Relaxed structures: MgGeO3

Biaxial strain was applied to MgGeO3 in the (001) plane. Positive strain is tensile. Indices refer to the conventional cell of the ordered crystal (C2/m). The atoms and the rest of the lattice relaxed, so that the only stress is the imposed one.

MgGeO3 (C2/m), -2% biaxial strain in the (001) plane, relaxed in PBEsol (VASP):
{"group": "C2/m", "cell": {"a": 12.375, "b": 2.976, "c": 5.851, "beta": 101.98}, "sites": [["Ge", "4i", 0.0981, 0, 0.8012], ["Mg", "4i", 0.1589, 0.5, 0.3217], ["O", "4i", 0.0134, 0.5, 0.7491], ["O", "4i", 0.16, 0, 0.0924], ["O", "4i", 0.1703, 0, 0.5744]]}

MgGeO3 (C2/m), -1% biaxial strain in the (001) plane, relaxed in PBEsol (VASP):
{"group": "C2/m", "cell": {"a": 12.501, "b": 3.007, "c": 5.822, "beta": 101.89}, "sites": [["Ge", "4i", 0.0967, 0, 0.7994], ["Mg", "4i", 0.159, 0.5, 0.3211], ["O", "4i", 0.0136, 0.5, 0.7478], ["O", "4i", 0.1581, 0, 0.0919], ["O", "4i", 0.1705, 0, 0.5747]]}

MgGeO3 (C2/m), +1% biaxial strain in the (001) plane, relaxed in PBEsol (VASP):
{"group": "C2/m", "cell": {"a": 12.754, "b": 3.067, "c": 5.77, "beta": 101.78}, "sites": [["Ge", "4i", 0.095, 0, 0.7976], ["Mg", "4i", 0.1588, 0.5, 0.3212], ["O", "4i", 0.015, 0.5, 0.7469], ["O", "4i", 0.155, 0, 0.0929], ["O", "4i", 0.1708, 0, 0.5758]]}

MgGeO3 (C2/m), +2% biaxial strain in the (001) plane, relaxed in PBEsol (VASP):
{"group": "C2/m", "cell": {"a": 12.88, "b": 3.098, "c": 5.75, "beta": 101.84}, "sites": [["Ge", "4i", 0.0944, 0, 0.7964], ["Mg", "4i", 0.1587, 0.5, 0.3211], ["O", "4i", 0.0159, 0.5, 0.746], ["O", "4i", 0.1535, 0, 0.0934], ["O", "4i", 0.1709, 0, 0.5763]]}

MgGeO3 (C2/m), +2% biaxial strain in the (001) plane, other dimensions held, relaxed in PBEsol (VASP):
{"group": "C2/m", "cell": {"a": 12.88, "b": 3.098, "c": 5.801, "beta": 102.09}, "sites": [["Ge", "4i", 0.0953, 0, 0.7969], ["Mg", "4i", 0.1582, 0.5, 0.3209], ["O", "4i", 0.0165, 0.5, 0.7461], ["O", "4i", 0.1534, 0, 0.0931], ["O", "4i", 0.171, 0, 0.5769]]}
